Relaxed structures: Ta3W4Cr

Films of Ta3W4Cr with (110) faces were cut to different thicknesses. Each has the bulk's composition, and bare surfaces. The in-plane lattice was held at the bulk's, and all atoms relaxed.

Ta3W4Cr (P4/mmm), relaxed in PBEsol:
{"group": "P4/mmm", "cell": {"a": 3.158, "c": 12.663}, "sites": [["Cr", "1b", 0, 0, 0.5], ["Ta", "1a", 0, 0, 0], ["Ta", "2g", 0, 0, 0.2559], ["W", "2h", 0.5, 0.5, 0.129], ["W", "2h", 0.5, 0.5, 0.3856]]}

The (110) surface of Ta3W4Cr (P4/mmm), 4.5 Å film, relaxed in r2SCAN:
16
Lattice="12.7256 0 0 0 4.4904 0 0 0 15.2298" pbc="T T F"
Ta 0 2.245 6.543
Ta 3.214 2.245 6.501
Ta 9.511 2.245 6.501
W 1.636 0 6.567
W 4.901 0 6.65
W 7.824 0 6.65
W 11.09 0 6.567
Cr 6.363 2.245 6.722
Cr 6.363 0 8.508
W 4.901 2.245 8.58
W 7.824 2.245 8.58
Ta 0 0 8.687
Ta 3.214 0 8.728
Ta 9.511 0 8.728
W 1.636 2.245 8.663
W 11.09 2.245 8.663

The (110) surface of Ta3W4Cr (P4/mmm), 4.5 Å film, relaxed in PBEsol:
16
Lattice="12.6626 0 0 0 4.4663 0 0 0 15.2298" pbc="T T F"
Ta 0 2.233 6.543
Ta 3.198 2.233 6.504
Ta 9.465 2.233 6.504
W 1.626 0 6.581
W 11.037 0 6.581
W 4.87 0 6.655
W 7.793 0 6.655
Cr 6.331 2.233 6.727
Cr 6.331 0 8.503
W 1.626 2.233 8.649
W 4.87 2.233 8.575
W 7.793 2.233 8.575
W 11.037 2.233 8.649
Ta 0 0 8.687
Ta 3.198 0 8.726
Ta 9.465 0 8.726

The (110) surface of Ta3W4Cr (P4/mmm), 6.7 Å film, relaxed in r2SCAN:
24
Lattice="12.7256 0 0 0 4.4904 0 0 0 17.4597" pbc="T T F"
W 1.63 0 6.489
W 11.096 0 6.489
Ta 0 2.245 6.475
Ta 3.231 2.245 6.47
Ta 9.494 2.245 6.47
W 4.939 0 6.608
W 7.787 0 6.608
Cr 6.363 2.245 6.751
Ta 0 0 8.73
Ta 3.226 0 8.73
Cr 6.363 0 8.73
Ta 9.5 0 8.73
W 1.632 2.245 8.73
W 4.868 2.245 8.73
W 7.858 2.245 8.73
W 11.094 2.245 8.73
Cr 6.363 2.245 10.709
W 4.939 0 10.852
W 7.787 0 10.852
W 1.63 0 10.971
W 11.096 0 10.971
Ta 0 2.245 10.985
Ta 3.231 2.245 10.99
Ta 9.494 2.245 10.99

The (110) surface of Ta3W4Cr (P4/mmm), 6.7 Å film, relaxed in PBEsol:
24
Lattice="12.6626 0 0 0 4.4663 0 0 0 17.4597" pbc="T T F"
W 1.621 0 6.509
W 11.041 0 6.509
Ta 0 2.233 6.486
Ta 3.218 2.233 6.484
Ta 9.445 2.233 6.484
W 4.911 0 6.621
W 7.752 0 6.621
Cr 6.331 2.233 6.766
Ta 0 0 8.73
Ta 3.21 0 8.73
Cr 6.331 0 8.73
Ta 9.452 0 8.73
W 1.622 2.233 8.73
W 4.838 2.233 8.73
W 7.825 2.233 8.73
W 11.04 2.233 8.73
Cr 6.331 2.233 10.694
W 4.911 0 10.838
W 7.752 0 10.838
W 1.621 0 10.951
W 11.041 0 10.951
Ta 0 2.233 10.974
Ta 3.218 2.233 10.976
Ta 9.445 2.233 10.976

The (110) surface of Ta3W4Cr (P4/mmm), 8.9 Å film, relaxed in r2SCAN:
32
Lattice="12.7256 0 0 0 4.4904 0 0 0 19.6895" pbc="T T F"
W 1.645 0 6.475
W 11.081 0 6.475
Ta 0 2.245 6.453
Ta 3.254 2.245 6.474
Ta 9.472 2.245 6.474
W 4.938 0 6.632
W 7.788 0 6.632
Cr 6.363 2.245 6.776
Ta 0 0 8.691
Ta 3.221 0 8.711
Ta 9.504 0 8.711
W 1.622 2.245 8.689
W 4.878 2.245 8.74
W 7.847 2.245 8.74
W 11.104 2.245 8.689
Cr 6.363 0 8.751
W 4.878 0 10.949
W 7.847 0 10.949
Cr 6.363 2.245 10.939
W 1.622 0 11
W 11.104 0 11
Ta 0 2.245 10.999
Ta 3.221 2.245 10.978
Ta 9.504 2.245 10.978
Cr 6.363 0 12.913
W 4.938 2.245 13.058
W 7.788 2.245 13.058
Ta 0 0 13.236
Ta 3.254 0 13.216
Ta 9.472 0 13.216
W 1.645 2.245 13.215
W 11.081 2.245 13.215

The (110) surface of Ta3W4Cr (P4/mmm), 8.9 Å film, relaxed in PBEsol:
32
Lattice="12.6626 0 0 0 4.4663 0 0 0 19.6895" pbc="T T F"
W 1.636 0 6.5
W 11.027 0 6.5
Ta 0 2.233 6.468
Ta 3.239 2.233 6.496
Ta 9.424 2.233 6.496
W 4.908 0 6.651
W 7.754 0 6.651
Cr 6.331 2.233 6.801
Ta 0 0 8.697
Ta 3.206 0 8.719
Ta 9.456 0 8.719
W 1.613 2.233 8.696
W 4.849 2.233 8.749
W 7.813 2.233 8.749
W 11.05 2.233 8.696
Cr 6.331 0 8.76
W 4.849 0 10.94
W 7.813 0 10.94
Cr 6.331 2.233 10.93
W 1.613 0 10.993
W 11.05 0 10.993
Ta 0 2.233 10.993
Ta 3.206 2.233 10.971
Ta 9.456 2.233 10.971
Cr 6.331 0 12.889
W 4.908 2.233 13.039
W 7.754 2.233 13.039
Ta 0 0 13.222
Ta 3.239 0 13.194
Ta 9.424 0 13.194
W 1.636 2.233 13.19
W 11.027 2.233 13.19

The (110) surface of Ta3W4Cr (P4/mmm), 11.1 Å film, relaxed in r2SCAN:
40
Lattice="12.7256 0 0 0 4.4904 0 0 0 21.9194" pbc="T T F"
W 1.651 0 6.448
W 11.075 0 6.448
Ta 0 2.245 6.419
Ta 3.256 2.245 6.459
Ta 9.469 2.245 6.459
W 4.944 0 6.631
W 7.782 0 6.631
Cr 6.363 2.245 6.784
Ta 0 0 8.666
Ta 3.227 0 8.706
Ta 9.499 0 8.706
W 1.627 2.245 8.662
W 11.098 2.245 8.662
Cr 6.363 0 8.786
W 4.882 2.245 8.751
W 7.843 2.245 8.751
W 1.619 0 10.96
W 4.892 0 10.96
W 7.834 0 10.96
W 11.107 0 10.96
Ta 0 2.245 10.96
Ta 3.22 2.245 10.96
Cr 6.363 2.245 10.96
Ta 9.506 2.245 10.96
Cr 6.363 0 13.133
Ta 3.227 0 13.213
Ta 9.499 0 13.213
W 4.882 2.245 13.169
W 7.843 2.245 13.169
Ta 0 0 13.254
W 1.627 2.245 13.257
W 11.098 2.245 13.257
Cr 6.363 2.245 15.135
W 4.944 0 15.288
W 7.782 0 15.288
W 1.651 0 15.471
W 11.075 0 15.471
Ta 0 2.245 15.501
Ta 3.256 2.245 15.46
Ta 9.469 2.245 15.46

The (110) surface of Ta3W4Cr (P4/mmm), 11.1 Å film, relaxed in PBEsol:
40
Lattice="12.6626 0 0 0 4.4663 0 0 0 21.9194" pbc="T T F"
Ta 0 2.233 6.438
W 1.639 0 6.481
W 11.023 0 6.481
Ta 3.243 2.233 6.488
Ta 9.42 2.233 6.488
W 4.914 0 6.658
W 7.748 0 6.658
Cr 6.331 2.233 6.817
Ta 0 0 8.677
Ta 3.211 0 8.721
Ta 9.452 0 8.721
W 1.618 2.233 8.675
W 11.045 2.233 8.675
Cr 6.331 0 8.803
W 4.852 2.233 8.766
W 7.81 2.233 8.766
W 1.61 0 10.96
W 4.863 0 10.96
W 7.799 0 10.96
W 11.053 0 10.96
Ta 0 2.233 10.96
Ta 3.206 2.233 10.96
Cr 6.331 2.233 10.96
Ta 9.456 2.233 10.96
Cr 6.331 0 13.117
Ta 0 0 13.242
Ta 3.211 0 13.198
Ta 9.452 0 13.198
W 1.618 2.233 13.244
W 4.852 2.233 13.154
W 7.81 2.233 13.154
W 11.045 2.233 13.244
Cr 6.331 2.233 15.102
W 4.914 0 15.261
W 7.748 0 15.261
W 1.639 0 15.438
W 11.023 0 15.438
Ta 3.243 2.233 15.431
Ta 9.42 2.233 15.431
Ta 0 2.233 15.481
